Relaxed structures from a DFT study of C on O's site in BeO (P63mc)

They can include metastable forms and reference structures, such as a clean host or a free molecule. Learned potentials proposed many of the starting structures, and made any amorphous part.

A periodic cell (Be112CO111, charge +1, net moment 3 μB), relaxed in r2SCAN:
224
Lattice="-1.3454 11.6517 -4.3705 -9.4179 6.991 4.3705 9.4179 -2.3303 8.741" pbc="T T T"
O -1.345 8.548 -2.718
O -2.707 10.86 -2.717
O 0.016 10.86 -2.718
O -4.057 13.199 -2.717
Be -1.345 10.088 -2.175
Be -2.885 12.316 -2.105
O 0 3.12 -0.56
O -1.345 5.439 -0.534
O -2.691 7.769 -0.534
O 0 7.769 -0.534
O -4.039 10.094 -0.533
O -1.346 10.099 -0.531
O 1.348 10.095 -0.533
O -5.386 12.428 -0.533
O -2.707 12.419 -0.523
O -6.726 14.758 -0.534
Be 0 1.554 -0.283
Be -1.352 3.894 -0.011
Be -2.694 6.218 -0.003
Be 0 6.219 -0.001
Be -4.038 8.539 0.003
Be -1.345 8.539 0.003
Be 1.348 8.54 0.004
Be -5.385 10.872 0.005
Be -2.693 10.852 0.022
Be 0.002 10.852 0.022
Be 2.696 10.872 0.006
Be -6.733 13.206 0.002
Be -4.057 13.215 0.022
Be -8.072 15.531 -0.003
Be -9.413 17.855 -0.011
C 0 1.554 1.634
O -6.722 8.547 1.645
O -8.068 10.879 1.645
O -1.346 13.205 1.641
O -4.033 3.883 1.653
O -1.35 3.906 1.653
O 1.351 3.906 1.654
O -5.382 6.214 1.652
O -2.695 6.222 1.651
O 0 6.22 1.655
O 2.696 6.223 1.651
O -4.037 8.546 1.652
O -1.345 8.546 1.652
O 1.346 8.546 1.653
O 4.037 8.547 1.652
O -5.382 10.874 1.653
O -2.69 10.873 1.657
O -0.001 10.873 1.656
O 2.69 10.875 1.653
O -9.418 13.205 1.652
O -6.726 13.204 1.652
O -4.038 13.206 1.656
O -8.068 15.527 1.65
O -5.38 15.535 1.652
Be -2.7 3.113 2.195
Be 2.7 3.112 2.196
Be -4.039 5.44 2.186
Be 4.039 5.439 2.186
Be -1.36 5.477 2.191
Be 1.361 5.477 2.191
Be -5.377 7.767 2.183
Be -2.693 7.776 2.187
Be 0.001 7.777 2.19
Be 2.694 7.776 2.187
Be -6.724 10.1 2.181
Be -4.038 10.098 2.191
Be -1.345 10.096 2.195
Be 1.347 10.098 2.191
Be 4.032 10.098 2.184
Be -8.071 12.434 2.182
Be -5.383 12.427 2.19
Be -2.691 12.428 2.19
Be 0 12.428 2.19
Be -9.418 14.756 2.185
Be -6.722 14.753 2.186
Be -4.039 14.759 2.193
Be -8.046 17.057 2.19
Be 1.54 0.665 2.265
Be 0 3.331 2.265
O 1.362 0.767 3.847
O 4.041 0.776 3.838
O -2.69 3.107 3.839
O 0 3.126 3.847
O 2.69 3.107 3.84
O 5.382 3.107 3.837
O -6.725 5.437 3.837
O -4.035 5.438 3.837
O -1.346 5.442 3.838
O 1.347 5.441 3.839
O 4.035 5.437 3.837
O -8.061 7.762 3.81
O -5.38 7.768 3.837
O -2.69 7.769 3.837
O 0 7.769 3.839
O 2.691 7.769 3.838
O 5.381 7.767 3.837
O -6.731 10.096 3.84
O -4.038 10.098 3.839
O -1.346 10.098 3.84
O 1.345 10.098 3.838
O 4.036 10.098 3.838
O -8.073 12.43 3.837
O -5.383 12.427 3.839
O -2.69 12.429 3.836
O -0.001 12.429 3.836
O -6.726 14.759 3.837
O -4.037 14.757 3.838
Be 0.001 1.554 4.371
Be 2.712 1.563 4.393
Be 5.388 1.556 4.374
Be -4.041 3.887 4.373
Be -1.364 3.897 4.393
Be 1.365 3.897 4.393
Be 4.043 3.886 4.373
Be -5.378 6.213 4.368
Be -2.694 6.22 4.375
Be 0 6.221 4.378
Be 2.695 6.219 4.374
Be 5.381 6.21 4.367
Be -6.715 8.546 4.36
Be -4.031 8.546 4.369
Be -1.345 8.547 4.374
Be 1.344 8.547 4.373
Be 4.033 8.543 4.369
Be 6.723 8.534 4.359
Be -8.065 10.885 4.36
Be -5.378 10.876 4.372
Be -2.691 10.876 4.373
Be -0.001 10.876 4.373
Be 2.686 10.876 4.369
Be -6.723 13.209 4.369
Be -4.035 13.203 4.372
Be -1.345 13.203 4.372
Be 1.345 13.204 4.372
Be -5.381 15.535 4.372
Be -2.691 15.53 4.364
O 6.722 -0.774 6.016
O 2.693 1.554 6.027
O 5.382 1.553 6.024
O -1.347 3.886 6.027
O 1.347 3.885 6.027
O 4.035 3.881 6.022
O 6.727 3.884 6.022
O -5.377 6.212 6.024
O -2.688 6.214 6.024
O 0 6.214 6.025
O 2.689 6.212 6.024
O 5.377 6.206 6.02
O -6.706 8.539 6.024
O -4.027 8.545 6.021
O -1.342 8.544 6.023
O 1.344 8.543 6.024
O 4.032 8.542 6.024
O -5.385 10.873 6.024
O -2.692 10.876 6.023
O -0.003 10.875 6.023
O 2.682 10.875 6.021
O -4.037 13.204 6.023
O -1.345 13.205 6.024
O 1.346 13.205 6.023
O -2.692 15.531 6.016
Be 4.039 0.775 6.561
Be 6.724 0.779 6.551
Be 0 3.106 6.559
Be 2.694 3.107 6.564
Be 5.382 3.107 6.556
Be 8.071 3.112 6.552
Be -4.029 5.434 6.558
Be -1.345 5.441 6.561
Be 1.345 5.44 6.561
Be 4.032 5.43 6.557
Be 6.727 5.434 6.556
Be 5.355 7.735 6.56
Be -5.34 7.762 6.561
Be -2.682 7.769 6.556
Be 0 7.769 6.558
Be 2.684 7.764 6.556
Be -4.032 10.101 6.557
Be -1.347 10.099 6.555
Be 1.336 10.098 6.556
Be 3.995 10.091 6.561
Be -2.691 12.428 6.556
Be 0 12.427 6.555
Be 2.688 12.429 6.556
Be -4.04 14.755 6.553
Be -1.345 14.754 6.551
O 8.062 -1.56 8.181
O 4.038 0.777 8.21
O 6.732 0.775 8.211
O 0 3.104 8.204
O 2.693 3.106 8.209
O 5.383 3.106 8.208
O -4.036 5.436 8.206
O -1.344 5.437 8.211
O 1.345 5.437 8.211
O 4.037 5.435 8.206
O -2.69 7.768 8.206
O 0 7.767 8.211
O 2.691 7.768 8.206
O -1.346 10.1 8.207
O 1.343 10.099 8.206
O -2.691 12.43 8.209
O -0.001 12.43 8.208
O -1.345 14.763 8.211
Be 6.716 -0.774 8.731
Be 5.379 1.556 8.742
Be 1.346 3.878 8.734
Be 4.037 3.882 8.742
Be -2.694 6.216 8.734
Be 0.001 6.215 8.732
Be 2.695 6.215 8.734
Be -1.348 8.549 8.733
Be 1.348 8.548 8.733
Be -2.69 10.876 8.741
Be -0.002 10.876 8.74
Be -1.346 13.201 8.74
O 1.346 3.879 10.386
O 0 6.215 10.399
O -1.349 8.548 10.386
Be 2.694 3.103 10.923
Be -1.366 5.426 10.883
Be 1.367 5.426 10.882
Be 0.001 7.793 10.883

A periodic cell (Be112CO111, charge +3, net moment 1 μB), relaxed in r2SCAN:
224
Lattice="-1.3454 11.6517 -4.3705 -9.4179 6.991 4.3705 9.4179 -2.3303 8.741" pbc="T T T"
O -1.341 8.549 -2.722
O -2.689 10.882 -2.736
O -0.001 10.882 -2.737
O -3.997 13.222 -2.738
Be -1.344 10.085 -2.183
Be -2.921 12.283 -2.102
O -2.686 12.441 -0.565
O -1.337 5.423 -0.517
O -2.687 7.776 -0.536
O -0.001 7.763 -0.529
O -4.028 10.107 -0.543
O -1.346 10.102 -0.542
O 1.335 10.104 -0.542
O -5.372 12.436 -0.543
O -6.723 14.756 -0.535
O 0.001 2.686 0.011
Be 0.001 6.234 0.027
Be -2.717 6.256 0.006
Be -4.031 8.549 -0.003
Be -1.343 8.546 0.005
Be 1.343 8.548 0.005
Be -5.364 10.882 0
Be -2.681 10.859 0.014
Be -0.009 10.857 0.014
Be 2.68 10.876 -0.002
Be -6.722 13.218 0.004
Be -4.052 13.226 0.021
Be -8.071 15.52 -0.004
Be -5.397 15.547 0.011
Be -9.405 17.814 -0.029
Be -1.577 4.029 0.127
C -0.003 2.078 1.12
O -6.695 8.553 1.625
O -4.029 8.561 1.646
O 4.038 8.553 1.648
O -8.063 10.875 1.645
O -2.693 10.886 1.643
O -0.004 10.888 1.641
O 2.678 10.883 1.644
O -4.038 13.206 1.646
O -1.348 13.213 1.625
O -8.074 15.528 1.65
O -4.037 3.884 1.653
O -1.391 3.979 1.711
O 1.39 3.979 1.711
O -5.381 6.214 1.651
O -2.703 6.248 1.655
O 0 6.244 1.675
O 2.703 6.244 1.655
O -1.346 8.563 1.653
O 1.345 8.56 1.653
O -5.384 10.88 1.651
O -9.418 13.198 1.658
O -6.73 13.2 1.657
O -5.389 15.537 1.652
Be -2.723 3.131 2.235
Be 2.721 3.128 2.235
Be -4.041 5.448 2.192
Be 4.044 5.444 2.192
Be -1.373 5.547 2.239
Be 1.372 5.546 2.239
Be -5.345 7.766 2.176
Be -2.691 7.801 2.194
Be -0.001 7.808 2.2
Be 2.694 7.796 2.191
Be -6.713 10.101 2.174
Be -4.032 10.108 2.185
Be -1.346 10.113 2.189
Be 1.336 10.11 2.187
Be 3.999 10.099 2.175
Be -8.076 12.44 2.185
Be -5.382 12.431 2.188
Be -2.69 12.434 2.184
Be -0.004 12.435 2.184
Be -9.418 14.759 2.188
Be -6.729 14.756 2.185
Be -4.049 14.757 2.188
Be -8.05 17.051 2.184
Be 1.579 0.628 2.272
Be 0 3.439 2.342
O -8.011 7.682 3.732
O 1.338 0.789 3.807
O 4.023 0.786 3.827
O 5.381 3.111 3.84
O -6.718 5.415 3.827
O -4.036 5.444 3.839
O 4.032 5.436 3.838
O 5.374 7.747 3.828
O -5.379 7.773 3.831
O -2.692 7.783 3.845
O 2.692 7.78 3.844
O -6.749 10.096 3.845
O -4.038 10.104 3.835
O -1.348 10.104 3.835
O 1.346 10.106 3.838
O 4.034 10.104 3.83
O -5.39 12.425 3.841
O -2.694 12.431 3.827
O -0.001 12.428 3.826
O -6.732 14.765 3.836
O -4.048 14.754 3.828
O -2.693 3.118 3.852
O -0.001 3.148 3.864
O 2.691 3.115 3.852
O -1.348 5.466 3.868
O 1.346 5.465 3.868
O 0 7.783 3.854
O -8.08 12.413 3.853
Be -6.715 8.525 4.34
Be 6.716 8.493 4.341
Be 5.369 10.856 4.34
Be -2.698 15.496 4.341
Be -0.002 1.57 4.364
Be 2.702 1.573 4.39
Be 5.366 1.566 4.373
Be -1.373 3.916 4.414
Be 1.372 3.915 4.413
Be 4.048 3.894 4.383
Be -5.382 6.209 4.362
Be -2.705 6.237 4.384
Be 0 6.244 4.398
Be 2.706 6.232 4.384
Be 5.381 6.201 4.366
Be 4.037 8.542 4.361
Be -4.032 8.554 4.368
Be -1.345 8.56 4.376
Be 1.346 8.559 4.374
Be -5.342 10.881 4.377
Be -2.685 10.881 4.367
Be -0.003 10.878 4.365
Be 2.683 10.877 4.365
Be -6.7 13.246 4.378
Be -4.034 13.202 4.367
Be -1.345 13.191 4.362
Be 1.339 13.197 4.364
Be -5.385 15.54 4.367
Be -7.843 11.017 4.498
O 6.696 -0.768 5.994
O 2.688 1.556 6.014
O 5.38 1.554 6.027
O -1.353 3.893 6.035
O 1.352 3.891 6.034
O 4.041 3.881 6.026
O 6.735 3.879 6.031
O -5.392 6.222 6.018
O -2.7 6.219 6.03
O 2.699 6.216 6.032
O 5.387 6.208 6.019
O -1.338 8.545 6.045
O 1.342 8.546 6.044
O -6.768 8.559 6.003
O -4.042 8.552 6.019
O 4.046 8.553 6.018
O -5.384 10.873 6.024
O -2.693 10.874 6.017
O 0 10.877 6.016
O 2.694 10.876 6.018
O -4.038 13.193 6.015
O -1.347 13.193 6.011
O 1.349 13.19 6.014
O -2.701 15.497 5.982
O 0 6.228 6.06
Be 6.711 0.778 6.546
Be -2.695 7.773 6.545
Be 0.001 7.78 6.543
Be 2.698 7.768 6.545
Be -1.346 10.113 6.545
Be 1.337 10.111 6.549
Be -4.055 14.728 6.545
Be -1.345 14.726 6.53
Be 4.028 0.778 6.554
Be 0 3.106 6.551
Be 2.701 3.104 6.559
Be 5.384 3.111 6.559
Be 8.077 3.118 6.555
Be -4.043 5.434 6.553
Be -1.361 5.441 6.551
Be 1.36 5.439 6.551
Be 4.046 5.429 6.554
Be 6.733 5.437 6.552
Be 5.361 7.731 6.552
Be -5.34 7.761 6.556
Be -4.026 10.105 6.561
Be 3.993 10.092 6.555
Be -2.69 12.421 6.553
Be -0.002 12.422 6.551
Be 2.683 12.427 6.558
O 8.011 -1.639 8.103
O 4.035 0.775 8.203
O 6.748 0.775 8.218
O -0.001 3.096 8.189
O 2.7 3.099 8.199
O 5.389 3.104 8.216
O -4.05 5.439 8.198
O -1.354 5.431 8.22
O 1.352 5.431 8.221
O 4.046 5.434 8.202
O -2.71 7.773 8.197
O 2.708 7.774 8.197
O -1.348 10.102 8.203
O 1.354 10.104 8.204
O -2.691 12.425 8.205
O 0.001 12.421 8.206
O -1.345 14.747 8.188
O 0 7.749 8.332
Be -0.001 6.144 8.625
Be 5.338 1.558 8.745
Be 1.352 3.844 8.711
Be 4.036 3.882 8.739
Be -2.725 6.221 8.714
Be 2.723 6.22 8.715
Be -1.418 8.584 8.697
Be 1.416 8.584 8.698
Be -2.694 10.885 8.744
Be 0 10.88 8.738
Be -1.344 13.189 8.735
Be -0.001 7.788 10.306
O 1.357 3.845 10.352
O -1.357 8.544 10.387
O 0 6.204 10.545
Be -1.495 5.346 10.827
Be 1.494 5.346 10.828
Be 2.708 3.072 10.915
Be 0 5.972 12.227

A periodic cell (Be112CO111, charge +6), relaxed in r2SCAN:
224
Lattice="-1.3454 11.6517 -4.3705 -9.4179 6.991 4.3705 9.4179 -2.3303 8.741" pbc="T T T"
Be -2.738 12.445 -2.829
O -1.346 8.569 -2.724
O -2.673 10.91 -2.724
O -0.011 10.908 -2.719
O -4.059 13.223 -2.746
Be -1.338 10.111 -2.195
O 0.014 7.812 -0.563
O -0.008 3.187 -0.535
O -1.287 5.362 -0.471
O -2.671 7.745 -0.523
O -4.019 10.099 -0.538
O -1.352 10.108 -0.53
O 1.346 10.105 -0.537
O -5.369 12.433 -0.542
O -6.722 14.763 -0.54
Be 0.047 1.602 -0.17
Be 0.085 6.36 -0.12
Be -2.726 6.212 0.025
Be -4.061 8.491 -0.002
Be -1.331 8.516 -0.004
Be 1.383 8.575 -0.005
Be 0.019 10.846 0.028
Be -5.377 10.868 0.002
Be -6.78 13.217 -0.019
Be -8.081 15.551 -0.017
Be -2.692 10.496 0.132
Be -4.383 13.39 0.145
Be -0.413 4.581 0.692
O -3.989 3.88 1.644
O -0.032 6.054 1.573
O -5.368 6.206 1.647
O -6.719 8.534 1.639
O -4.029 8.545 1.645
O -1.337 8.535 1.647
O 1.339 8.524 1.645
O 4.023 8.516 1.646
O -8.044 10.881 1.647
O -5.367 10.874 1.643
O -2.685 10.872 1.633
O 2.688 10.867 1.647
O -9.405 13.228 1.644
O -6.721 13.207 1.639
O -4.041 13.205 1.635
O -1.348 13.218 1.601
O -5.376 15.531 1.647
O -8.065 15.551 1.639
O -2.674 6.197 1.672
O 2.653 6.168 1.656
O 0.002 10.87 1.656
O -0.007 1.72 1.758
O -1.152 3.733 1.818
O 1.112 3.747 1.755
Be -6.673 10.065 2.127
Be -8.055 12.454 2.111
Be -9.408 14.815 2.132
Be 1.449 0.733 2.215
Be 2.788 3.027 2.23
Be -2.758 3.053 2.208
Be -4.055 5.432 2.196
Be 4.047 5.429 2.196
Be -5.376 7.751 2.183
Be -2.707 7.796 2.205
Be 2.694 7.761 2.194
Be 0.007 7.875 2.217
Be -4.052 10.089 2.213
Be -1.32 10.104 2.221
Be 1.357 10.1 2.197
Be 4.006 10.055 2.17
Be -5.397 12.407 2.209
Be -2.696 12.427 2.178
Be 0.028 12.403 2.222
Be -6.728 14.768 2.184
Be -4.037 14.781 2.222
Be -8.055 17.091 2.179
C -0.004 3.036 2.271
Be 1.359 5.495 2.265
Be -1.4 5.641 2.366
O -0.01 3.027 3.684
O 1.365 0.766 3.832
O 4.05 0.771 3.823
O -2.69 3.092 3.836
O 2.697 3.101 3.838
O 5.386 3.114 3.826
O -4.034 5.446 3.84
O 1.342 5.444 3.846
O 4.037 5.437 3.839
O -6.73 5.451 3.834
O -0.001 7.749 3.82
O -8.075 7.799 3.842
O -5.375 7.768 3.834
O -2.689 7.768 3.841
O 2.693 7.764 3.835
O 5.386 7.768 3.83
O -6.695 10.079 3.814
O -4.031 10.1 3.838
O -1.344 10.092 3.837
O 1.34 10.09 3.835
O 4.023 10.086 3.821
O -8.08 12.412 3.837
O -5.385 12.421 3.838
O -2.688 12.427 3.805
O -0.003 12.426 3.831
O -6.73 14.745 3.835
O -4.031 14.754 3.836
O -1.349 5.446 3.891
Be -7.974 10.853 4.059
Be 5.38 1.565 4.343
Be 6.737 8.466 4.319
Be 4.047 -0.783 4.369
Be 2.78 1.542 4.398
Be -4.101 3.942 4.388
Be -1.442 3.932 4.423
Be 4.08 3.901 4.383
Be 1.503 3.984 4.423
Be -8.069 6.209 4.357
Be -5.392 6.222 4.37
Be 0.011 6.241 4.434
Be 2.73 6.246 4.394
Be 5.391 6.211 4.368
Be -2.733 6.251 4.423
Be -6.694 8.524 4.361
Be -4.033 8.55 4.377
Be 1.357 8.549 4.38
Be 4.036 8.538 4.365
Be -1.35 8.551 4.389
Be -5.349 10.878 4.376
Be -2.682 10.879 4.374
Be 0.001 10.874 4.381
Be 2.671 10.873 4.365
Be -6.687 13.216 4.383
Be -4.023 13.201 4.372
Be -1.345 13.201 4.371
Be 1.34 13.206 4.375
Be -5.377 15.528 4.37
Be -2.686 15.525 4.375
Be 0.364 1.684 4.503
O 6.718 -0.819 6.007
O 2.682 1.55 6.015
O 5.345 1.559 5.989
O -1.339 3.879 6.005
O 1.341 3.877 5.994
O 4.041 3.885 6.019
O 6.731 3.895 6.023
O -5.379 6.214 6.019
O -2.693 6.217 6.041
O 0.006 6.22 6.042
O 2.697 6.213 6.024
O 5.393 6.228 6.025
O -6.72 8.54 6.023
O -4.029 8.546 6.024
O -1.34 8.544 6.034
O 1.347 8.541 6.026
O 4.047 8.548 6.021
O -5.42 10.864 6.021
O -2.693 10.879 6.018
O -0.002 10.876 6.024
O 2.695 10.875 6.018
O -4.047 13.193 6.014
O -1.347 13.207 6.011
O 1.355 13.207 6.019
O -2.691 15.538 6.036
Be 6.564 0.688 6.439
Be 8.081 3.205 6.403
Be 5.372 3.112 6.55
Be 6.726 5.458 6.547
Be -5.34 7.746 6.549
Be 5.376 7.772 6.544
Be -4.017 10.098 6.549
Be -1.345 10.108 6.543
Be 1.339 10.101 6.535
Be 4.006 10.078 6.539
Be -2.687 12.432 6.548
Be 0 12.434 6.543
Be 2.677 12.425 6.542
Be -4.042 14.74 6.545
Be -1.334 14.747 6.539
Be 4.016 0.765 6.562
Be -0.002 3.136 6.587
Be 2.708 3.103 6.572
Be -4.04 5.439 6.566
Be 4.044 5.44 6.554
Be -1.344 5.454 6.569
Be 1.356 5.454 6.571
Be -2.686 7.774 6.558
Be 0.006 7.779 6.561
Be 2.695 7.767 6.552
Be 7.964 1.491 7.788
O 6.667 0.751 8.111
O 4.03 0.777 8.205
O 0.003 3.106 8.198
O 2.693 3.104 8.2
O 5.401 3.102 8.205
O -4.04 5.426 8.205
O -1.341 5.427 8.206
O 1.348 5.434 8.205
O 4.041 5.426 8.202
O -2.684 7.765 8.227
O 0 7.769 8.244
O 2.707 7.768 8.205
O -1.345 10.093 8.227
O 1.343 10.098 8.2
O -2.688 12.432 8.202
O 0.001 12.435 8.201
O -1.336 14.763 8.197
O 8.092 -1.515 8.333
Be 6.638 -0.75 8.671
Be 5.353 1.563 8.73
Be 1.354 3.876 8.741
Be 4.027 3.875 8.739
Be -2.695 6.187 8.711
Be 0.004 6.188 8.71
Be 2.698 6.203 8.725
Be -1.355 8.545 8.659
Be 1.372 8.549 8.695
Be -2.697 10.891 8.713
Be 0.004 10.894 8.693
Be -1.344 13.203 8.723
O 1.351 3.883 10.388
O -0.001 6.205 10.411
O -1.355 8.546 10.505
Be 0.072 7.741 10.729
Be 2.694 3.102 10.921
Be -1.357 5.413 10.873
Be 1.377 5.41 10.898

A periodic cell (Be112CO111, charge +5, net moment 1 μB), relaxed in r2SCAN:
224
Lattice="-1.3454 11.6517 -4.3705 -9.4179 6.991 4.3705 9.4179 -2.3303 8.741" pbc="T T T"
O -1.347 8.542 -2.717
O -2.684 10.873 -2.721
O -0.003 10.858 -2.733
O -4.04 13.206 -2.71
Be -1.346 10.056 -2.19
Be -3.01 12.239 -2.164
O -5.42 12.419 -0.561
O -2.44 12.52 -0.631
O -0.001 3.11 -0.534
O -1.346 5.431 -0.528
O -2.694 7.763 -0.532
O 0.004 7.755 -0.531
O -4.008 10.136 -0.535
O -1.34 10.069 -0.53
O 1.322 10.112 -0.536
O -6.746 14.754 -0.532
Be -1.363 3.889 -0.044
Be -2.703 6.208 -0.013
Be 0.003 6.206 -0.011
Be -4.039 8.518 0.003
Be -1.343 8.479 0.008
Be 1.345 8.519 0.012
Be -5.392 10.852 0.004
Be 2.685 10.873 0.019
Be -6.82 13.206 -0.006
Be -4.411 13.359 0.032
Be -8.107 15.531 -0.005
Be -5.503 15.602 0.006
Be -9.428 17.844 -0.04
Be -2.653 10.705 0.075
Be -0.02 10.718 0.069
Be -2.496 13.856 0.967
O -3.924 13.242 1.544
O 1.349 3.875 1.647
O -2.705 6.222 1.647
O -6.72 8.547 1.649
O -4.038 8.549 1.647
O -8.068 10.88 1.646
O -5.374 10.88 1.648
O -0.013 10.88 1.646
O -6.708 13.202 1.642
O -5.388 15.536 1.648
O -4.041 3.883 1.652
O -1.351 3.88 1.66
O -5.385 6.215 1.654
O 0.003 6.203 1.656
O 2.693 6.214 1.652
O -1.342 8.534 1.655
O 1.342 8.544 1.652
O 4.032 8.544 1.655
O -2.681 10.853 1.66
O 2.682 10.874 1.653
O -9.418 13.201 1.654
O -8.073 15.521 1.653
O -1.388 13.223 1.769
Be -2.727 3.123 2.137
Be -1.374 5.514 2.15
Be 1.691 0.575 2.17
Be 2.724 3.123 2.183
Be 0.003 3.471 2.204
Be -4.053 5.448 2.17
Be 4.043 5.441 2.195
Be 1.372 5.49 2.183
Be -5.377 7.762 2.181
Be -2.699 7.777 2.186
Be 0.007 7.77 2.195
Be 2.692 7.774 2.191
Be -6.735 10.09 2.176
Be -4.055 10.07 2.209
Be -1.327 10.056 2.227
Be 1.357 10.089 2.203
Be 4.024 10.094 2.187
Be -8.089 12.429 2.184
Be -5.464 12.364 2.224
Be 0.014 12.416 2.205
Be -9.428 14.742 2.185
Be -6.751 14.748 2.201
Be -8.041 17.029 2.186
Be -2.64 12.281 2.334
Be -4.118 14.801 2.264
C 0.098 1.495 3.437
O 1.248 0.833 3.732
O 0.043 2.842 3.737
O 4.005 0.781 3.835
O -2.729 3.126 3.829
O 2.714 3.113 3.839
O 5.384 3.101 3.842
O -6.733 5.436 3.843
O 1.326 5.391 3.839
O 4.034 5.439 3.842
O -4.047 5.453 3.842
O -1.358 5.468 3.815
O -8.072 7.77 3.841
O -5.386 7.774 3.837
O -2.698 7.783 3.838
O 0.003 7.756 3.843
O 2.685 7.76 3.839
O 5.381 7.769 3.841
Be -9.421 8.545 3.808
O -6.725 10.103 3.831
O -4.04 10.098 3.842
O -1.347 10.092 3.846
O 1.338 10.094 3.836
O 4.032 10.098 3.84
O -8.066 12.424 3.834
O -5.372 12.434 3.82
O -0.004 12.426 3.837
O -6.728 14.759 3.836
O -4.036 14.756 3.831
O -2.703 12.407 3.882
Be 6.726 8.525 4.336
Be -6.713 8.561 4.332
Be -8.056 10.88 4.335
Be 2.809 1.643 4.438
Be 5.4 1.56 4.381
Be 1.512 3.935 4.45
Be 4.092 3.908 4.383
Be -1.657 4.119 4.402
Be -5.405 6.232 4.364
Be 0.015 6.234 4.385
Be 2.711 6.229 4.38
Be 5.387 6.212 4.368
Be -2.738 6.284 4.372
Be -1.339 8.543 4.385
Be 1.345 8.546 4.377
Be 4.031 8.539 4.358
Be -4.041 8.554 4.372
Be -2.692 10.843 4.42
Be -5.372 10.873 4.378
Be 0 10.87 4.386
Be 2.675 10.877 4.36
Be -6.729 13.21 4.375
Be -4.041 13.197 4.406
Be -1.335 13.192 4.411
Be 1.343 13.201 4.382
Be -5.399 15.543 4.394
Be -2.692 15.534 4.396
O -1.323 3.755 5.917
O 6.716 -0.779 6.017
O 5.374 1.549 6.021
O 2.675 1.555 6.016
O 1.366 3.882 6.034
O 4.041 3.881 6.025
O 6.727 3.882 6.025
O -5.389 6.217 6.029
O -2.682 6.193 6.02
O -0.001 6.198 6.028
O 2.687 6.21 6.024
O 5.379 6.209 6.025
O -4.028 8.542 6.025
O -1.342 8.535 6.03
O 1.344 8.539 6.028
O 4.038 8.542 6.023
O -6.717 8.553 6.007
O -5.384 10.875 6.022
O -2.694 10.866 6.039
O -0.009 10.873 6.025
O 2.672 10.877 6.015
O -4.043 13.204 6.029
O -1.349 13.202 6.033
O 1.34 13.203 6.025
O -2.701 15.529 6.023
Be 6.717 0.78 6.546
Be 5.345 7.715 6.548
Be 1.318 10.095 6.548
Be 3.948 10.078 6.516
Be 2.668 12.429 6.54
Be 4.046 0.764 6.57
Be 2.735 3.106 6.595
Be 5.391 3.105 6.56
Be 8.065 3.114 6.551
Be 4.038 5.431 6.561
Be 6.725 5.424 6.553
Be -4.045 5.452 6.575
Be -1.332 5.542 6.603
Be 1.36 5.464 6.585
Be -5.315 7.766 6.559
Be -2.68 7.786 6.565
Be 0.004 7.783 6.566
Be 2.679 7.763 6.556
Be -4.027 10.102 6.568
Be -1.346 10.097 6.568
Be -2.692 12.422 6.57
Be -0.006 12.422 6.563
Be -4.049 14.749 6.564
Be -1.348 14.745 6.557
Be 0.144 3.13 6.698
O 8.066 -1.554 8.209
O 4.029 0.777 8.206
O 6.724 0.773 8.212
O 2.692 3.107 8.215
O 5.378 3.104 8.208
O -4.049 5.437 8.207
O -1.346 5.427 8.204
O 1.344 5.439 8.226
O 4.04 5.442 8.208
O -2.699 7.759 8.206
O -0.002 7.753 8.221
O 2.699 7.767 8.208
O -1.351 10.09 8.211
O 1.323 10.09 8.203
O -2.696 12.425 8.213
O -0.01 12.424 8.212
O -1.351 14.759 8.208
O 0.009 3.123 8.25
Be 6.707 -0.771 8.699
Be 5.364 1.559 8.728
Be 4.041 3.884 8.746
Be -2.71 6.219 8.745
Be 2.702 6.216 8.738
Be -1.353 8.548 8.736
Be 1.343 8.54 8.731
Be -2.685 10.873 8.745
Be -0.023 10.87 8.741
Be -1.354 13.19 8.737
Be 1.371 3.891 8.778
Be 0.007 6.216 8.75
O 1.352 3.879 10.406
O -1.355 8.547 10.39
O -0.004 6.211 10.46
Be 2.697 3.094 10.928
Be -1.401 5.408 10.879
Be 1.395 5.41 10.879
Be -0.006 7.824 10.867
